Relaxed structures: SrBr3

In SrBr3, every Sr atom was replaced by Ca or Ba. Each began in the structure of SrBr3, and the atoms and the lattice relaxed within its symmetry.

SrBr3 (P-1), relaxed in r2SCAN:
{"group": "P-1", "cell": {"a": 5.716, "b": 7.13, "c": 8.142, "alpha": 111.38, "beta": 108.44, "gamma": 92.55}, "sites": [["Br", "2i", 0.0473, 0.8928, 0.2022], ["Br", "2i", 0.3175, 0.691, 0.6229], ["Br", "2i", 0.3799, 0.6255, 0.0749], ["Sr", "2i", 0.1219, 0.3354, 0.2346]]}

SrBr3 (P-1), relaxed in PBEsol:
{"group": "P-1", "cell": {"a": 5.64, "b": 6.929, "c": 8.084, "alpha": 110.89, "beta": 108.37, "gamma": 92.25}, "sites": [["Br", "2i", 0.041, 0.8912, 0.2008], ["Br", "2i", 0.3169, 0.6918, 0.6237], ["Br", "2i", 0.3766, 0.6288, 0.0744], ["Sr", "2i", 0.1227, 0.342, 0.2349]]}

SrBr3 (P-1), relaxed in r2SCAN+SOC:
{"group": "P-1", "cell": {"a": 5.71, "b": 7.159, "c": 8.125, "alpha": 111.41, "beta": 108.42, "gamma": 92.57}, "sites": [["Br", "2i", 0.0471, 0.8933, 0.2027], ["Br", "2i", 0.317, 0.6912, 0.622], ["Br", "2i", 0.3795, 0.6252, 0.0752], ["Sr", "2i", 0.122, 0.334, 0.2344]]}

CaBr3 (P-1), relaxed in r2SCAN:
{"group": "P-1", "cell": {"a": 5.489, "b": 6.864, "c": 7.88, "alpha": 69.22, "beta": 74.53, "gamma": 80.14}, "sites": [["Br", "2i", 0.1417, 0.7085, 0.0818], ["Br", "2i", 0.2956, 0.0999, 0.3237], ["Br", "2i", 0.3133, 0.4587, 0.6261], ["Ca", "2i", 0.1582, 0.02, 0.7231]]}

CaBr3 (P-1), relaxed in PBEsol:
{"group": "P-1", "cell": {"a": 5.424, "b": 6.775, "c": 7.823, "alpha": 68.55, "beta": 74.17, "gamma": 80.3}, "sites": [["Br", "2i", 0.1447, 0.7067, 0.083], ["Br", "2i", 0.2989, 0.1031, 0.3215], ["Br", "2i", 0.309, 0.4559, 0.629], ["Ca", "2i", 0.155, 0.0215, 0.7212]]}

CaBr3 (P-1), relaxed in r2SCAN+SOC:
{"group": "P-1", "cell": {"a": 5.489, "b": 6.861, "c": 7.882, "alpha": 69.27, "beta": 74.54, "gamma": 80.12}, "sites": [["Br", "2i", 0.142, 0.7085, 0.0815], ["Br", "2i", 0.2954, 0.1, 0.3238], ["Br", "2i", 0.3131, 0.4587, 0.6263], ["Ca", "2i", 0.1582, 0.02, 0.7231]]}

BaBr3 (P-1), relaxed in r2SCAN:
{"group": "P-1", "cell": {"a": 6.124, "b": 6.573, "c": 9.106, "alpha": 108.42, "beta": 109.61, "gamma": 90.92}, "sites": [["Ba", "2i", 0.1228, 0.3854, 0.2481], ["Br", "2i", 0.0464, 0.8682, 0.1815], ["Br", "2i", 0.3205, 0.6744, 0.6335], ["Br", "2i", 0.3889, 0.632, 0.0628]]}

BaBr3 (P-1), relaxed in PBEsol:
{"group": "P-1", "cell": {"a": 6.009, "b": 6.493, "c": 8.962, "alpha": 71.12, "beta": 70.42, "gamma": 89.78}, "sites": [["Ba", "2i", 0.1231, 0.3871, 0.7527], ["Br", "2i", 0.1407, 0.8709, 0.8188], ["Br", "2i", 0.3158, 0.6746, 0.3659], ["Br", "2i", 0.3197, 0.3665, 0.0633]]}

BaBr3 (P-1), relaxed in r2SCAN+SOC:
{"group": "P-1", "cell": {"a": 6.124, "b": 6.574, "c": 9.102, "alpha": 108.39, "beta": 109.62, "gamma": 90.95}, "sites": [["Ba", "2i", 0.1227, 0.3852, 0.248], ["Br", "2i", 0.0461, 0.8682, 0.1816], ["Br", "2i", 0.3206, 0.6745, 0.6335], ["Br", "2i", 0.3888, 0.6322, 0.0629]]}

CaBr3 (P-1), held on the lattice of SrBr3, relaxed in r2SCAN:
{"group": "P-1", "cell": {"a": 5.716, "b": 7.129, "c": 8.142, "alpha": 111.38, "beta": 108.42, "gamma": 92.54}, "sites": [["Br", "2i", 0.0326, 0.896, 0.1824], ["Br", "2i", 0.3122, 0.6691, 0.6141], ["Br", "2i", 0.3704, 0.6196, 0.0668], ["Ca", "2i", 0.1275, 0.3233, 0.2398]]}

CaBr3 (P-1), held on the lattice of SrBr3, relaxed in PBEsol:
{"group": "P-1", "cell": {"a": 5.639, "b": 6.93, "c": 8.083, "alpha": 110.89, "beta": 108.37, "gamma": 92.26}, "sites": [["Br", "2i", 0.0287, 0.8963, 0.1832], ["Br", "2i", 0.3118, 0.6672, 0.6164], ["Br", "2i", 0.3654, 0.623, 0.0667], ["Ca", "2i", 0.1277, 0.3322, 0.238]]}

CaBr3 (P-1), held on the lattice of SrBr3, relaxed in r2SCAN+SOC:
{"group": "P-1", "cell": {"a": 5.711, "b": 7.156, "c": 8.126, "alpha": 111.41, "beta": 108.42, "gamma": 92.58}, "sites": [["Br", "2i", 0.0324, 0.8962, 0.1827], ["Br", "2i", 0.3121, 0.6693, 0.6136], ["Br", "2i", 0.3701, 0.6193, 0.0671], ["Ca", "2i", 0.1271, 0.3221, 0.2397]]}
